Relaxed structures: LiNbO3

In LiNbO3, every Li atom was replaced by Na or K. Each began in the structure of LiNbO3, and the atoms and the lattice relaxed within its symmetry.

LiNbO3 (R3c), relaxed in PW91 (ABINIT):
{"group": "R3c", "cell": {"a": 5.189, "c": 13.985}, "sites": [["Li", "6a", 0, 0, 0.2812], ["Nb", "6a", 0, 0, 0], ["O", "18b", 0.0483, 0.3421, 0.0635]]}

NaNbO3 (R3c), relaxed in PBE (VASP):
{"group": "R3c", "cell": {"a": 5.544, "c": 13.9}, "sites": [["Na", "6a", 0, 0, 0.2386], ["Nb", "6a", 0, 0, 0.4975], ["O", "18b", 0.0021, 0.4378, 0.264]]}

KNbO3 (R3m), relaxed in PBE (VASP):
{"group": "R3m", "cell": {"a": 5.735, "c": 7.061}, "sites": [["K", "3a", 0, 0, 0.5028], ["Nb", "3a", 0, 0, 0.9894], ["O", "9b", 0.0037, 0.5019, 0.5214]]}

KNbO3 (R3m), relaxed in PW91 (ABINIT):
{"group": "R3m", "cell": {"a": 5.726, "c": 7.046}, "sites": [["K", "3a", 0, 0, 0.5029], ["Nb", "3a", 0, 0, 0.9902], ["O", "9b", 0.0034, 0.5017, 0.5211]]}
